Crystal record: Ce2NAs (R-3m)

The starting structure is that of CeN (Fm-3m), with half of the N replaced by As in one ordered arrangement.

PBEsol: plane-wave DFT, gave the structure
PET-OMat-S: machine-learned potential, relaxed for itself
r2SCAN: meta-GGA DFT, relaxed for itself

Computing times, on virtual CPUs of a shared Intel Xeon (Granite Rapids) server
Method | k-points | One run
PBEsol | 11×11×11 | 79 s on 1 CPU
r2SCAN | 11×11×11 | 53 s on 2 CPUs
PET-OMat-S | n/a | 1 s on 1 CPU
One run is the wall time to compute the 4-atom cell from scratch, at fixed geometry with those k-points, plus any analysis of its bands, orbitals and charges, which differs between methods.

The density of states is a broadened average over interpolated bands, and can be 20% or more from the value at the Fermi level itself. The orbitals' densities at the program's own Fermi level add up to more than the PBEsol density of states. Two such values in three are over 10% too low, and some by half. The Fermi velocity is from interpolated bands, which at times puts it 10 to 20% too low.

The crystal is trigonal (R-3m). Its primitive cell in JSON:
{"lattice_angstrom": [[-1.882, 3.2597, 0.0], [1.882, 3.2597, 0.0], [-1.882, -1.0866, -6.4505]], "species": ["N", "As", "Ce", "Ce"], "fractional": [[0.5, 0.0, 0.5], [0.0, 0.0, 0.0], [0.2352, 0.5295, 0.2943], [0.7648, 0.4705, 0.7057]]}

At 0 K, PBEsol finds no imaginary vibration at the zone centre.

Property | PBEsol | PET-OMat-S | r2SCAN
Formation energy (eV/atom) | −1.327 | −1.349 | −1.502
Volume per atom (Å³) | 19.79 | 20.66 | 20.53
Bulk modulus (GPa) | n/a | 97 | n/a
Density of states at E_F (states/eV per atom) | 1.39 | n/a | 1.19
Highest phonon at Γ (cm⁻¹) | 281 | 264 | n/a
Mean Fermi velocity (10⁵ m/s) | 1.0 | n/a | 1.0

It has no band gap in PBEsol, and the states at the Fermi level are mainly Ce f.